Relaxed structures: NbPdGe

One point defect at a time was put into NbPdGe: Ge vacancy (next to 6 Nb and 3 Pd); Pd-on-Ge antisite (next to 6 Nb and 3 Pd); Ge-on-Pd antisite. The perfect cell has 27 atoms. Its lattice was held, and the atoms relaxed.

A neutral Ge vacancy (next to 6 Nb and 3 Pd) in NbPdGe (P-62m), 27-atom cell, relaxed in r2SCAN:
{"group": "R3", "cell": {"a": 11.359, "c": 11.511}, "sites": [["Ge", "3a", 0, 0, 0.1566], ["Ge", "3a", 0, 0, 0.8282], ["Ge", "9b", 0.0013, 0.3391, 0.8317], ["Ge", "9b", 0.0024, 0.6585, 0.6678], ["Nb", "9b", 0.0508, 0.1649, 0.3482], ["Nb", "9b", 0.0545, 0.1984, 0.9931], ["Nb", "9b", 0.0607, 0.1952, 0.6605], ["Pd", "9b", 0.169, 0.754, 0.494], ["Pd", "9b", 0.1729, 0.7517, 0.8326], ["Pd", "9b", 0.1732, 0.7461, 0.1772]]}

A neutral Ge vacancy (next to 6 Nb and 3 Pd) in NbPdGe (P-62m), 27-atom cell, relaxed in PBEsol:
{"group": "R3", "cell": {"a": 11.294, "c": 11.428}, "sites": [["Ge", "3a", 0, 0, 0.1611], ["Ge", "3a", 0, 0, 0.8282], ["Ge", "9b", 0.0016, 0.6611, 0.6673], ["Ge", "9b", 0.0021, 0.3389, 0.8327], ["Nb", "9b", 0.0522, 0.1721, 0.3473], ["Nb", "9b", 0.0548, 0.1959, 0.9949], ["Nb", "9b", 0.0588, 0.1932, 0.6596], ["Pd", "9b", 0.1696, 0.754, 0.4956], ["Pd", "9b", 0.1715, 0.7515, 0.8326], ["Pd", "9b", 0.173, 0.7461, 0.1736]]}

A neutral Pd-on-Ge antisite (next to 6 Nb and 3 Pd) in NbPdGe (P-62m), 27-atom cell, relaxed in r2SCAN:
{"group": "R3", "cell": {"a": 11.359, "c": 11.511}, "sites": [["Ge", "3a", 0, 0, 0.1721], ["Ge", "3a", 0, 0, 0.8264], ["Ge", "9b", 0.0027, 0.3334, 0.8332], ["Ge", "9b", 0.0076, 0.6681, 0.6668], ["Nb", "9b", 0.0525, 0.1879, 0.9989], ["Nb", "9b", 0.0585, 0.1939, 0.3408], ["Nb", "9b", 0.0589, 0.1958, 0.6603], ["Pd", "3a", 0, 0, 0.5001], ["Pd", "9b", 0.1642, 0.758, 0.1677], ["Pd", "9b", 0.1708, 0.752, 0.4956], ["Pd", "9b", 0.1725, 0.7528, 0.8371]]}

A neutral Pd-on-Ge antisite (next to 6 Nb and 3 Pd) in NbPdGe (P-62m), 27-atom cell, relaxed in PBEsol:
{"group": "R3", "cell": {"a": 11.294, "c": 11.428}, "sites": [["Ge", "3a", 0, 0, 0.1715], ["Ge", "3a", 0, 0, 0.8272], ["Ge", "9b", 0.0028, 0.3334, 0.8332], ["Ge", "9b", 0.0059, 0.6671, 0.6669], ["Nb", "9b", 0.0531, 0.1892, 0.999], ["Nb", "9b", 0.0574, 0.1938, 0.3403], ["Nb", "9b", 0.0585, 0.1952, 0.6605], ["Pd", "3a", 0, 0, 0.4996], ["Pd", "9b", 0.1643, 0.7574, 0.1683], ["Pd", "9b", 0.1705, 0.7518, 0.4965], ["Pd", "9b", 0.1717, 0.7522, 0.8359]]}

A neutral Ge-on-Pd antisite in NbPdGe (P-62m), 27-atom cell, relaxed in r2SCAN:
27
Lattice="-3.2792 -5.6797 -3.8371 -3.2792 5.6797 -3.8371 6.5583 0 -3.8371" pbc="T T T"
Pd -0.914 -1.412 -9.507
Pd 1.68 0.085 -9.507
Nb 1.388 -2.405 -7.795
Nb -2.741 0.048 -7.684
Ge -0.069 0.119 -7.685
Nb 1.329 2.398 -7.684
Pd 2.439 -4.225 -5.851
Pd -0.797 -1.48 -5.853
Pd 1.68 -0.05 -5.853
Ge 0.006 -3.794 -5.799
Ge 3.283 -1.902 -5.799
Ge -3.269 1.925 -5.759
Ge -0.032 3.794 -5.759
Ge -3.235 -1.695 -5.698
Pd -0.827 1.432 -5.68
Ge 3.086 1.954 -5.698
Nb -2.041 -3.361 -3.93
Nb 1.417 -2.454 -3.861
Ge 0.116 -0.2 -3.917
Nb 3.932 0.087 -3.93
Ge -3.189 5.523 -3.759
Nb -2.562 0.171 -3.728
Nb 1.133 2.304 -3.728
Nb -1.851 3.207 -3.694
Pd -0.827 -1.462 -1.936
Pd 1.679 -0.015 -1.936
Ge -0.813 1.408 -1.861

A neutral Ge-on-Pd antisite in NbPdGe (P-62m), 27-atom cell, relaxed in PBEsol:
27
Lattice="-3.2602 -5.6468 -3.8092 -3.2602 5.6468 -3.8092 6.5203 0 -3.8092" pbc="T T T"
Pd -0.902 -1.407 -9.449
Pd 1.669 0.078 -9.449
Nb 1.37 -2.372 -7.726
Nb -2.724 0.047 -7.629
Ge -0.056 0.097 -7.628
Nb 1.321 2.382 -7.629
Pd 2.425 -4.2 -5.804
Ge 0.007 -3.774 -5.761
Ge 3.265 -1.894 -5.761
Pd -0.797 -1.463 -5.793
Pd 1.666 -0.041 -5.793
Ge -3.221 -1.711 -5.664
Ge -3.249 1.911 -5.71
Ge 3.092 1.935 -5.664
Ge -0.031 3.77 -5.71
Pd -0.824 1.428 -5.645
Nb -1.986 -3.34 -3.886
Ge 0.095 -0.165 -3.878
Nb 3.886 0.05 -3.886
Nb 1.4 -2.424 -3.833
Nb -2.581 0.132 -3.717
Nb 1.176 2.301 -3.717
Nb -1.852 3.207 -3.68
Ge -3.179 5.507 -3.739
Pd -0.819 -1.447 -1.92
Pd 1.663 -0.015 -1.92
Ge -0.814 1.409 -1.858
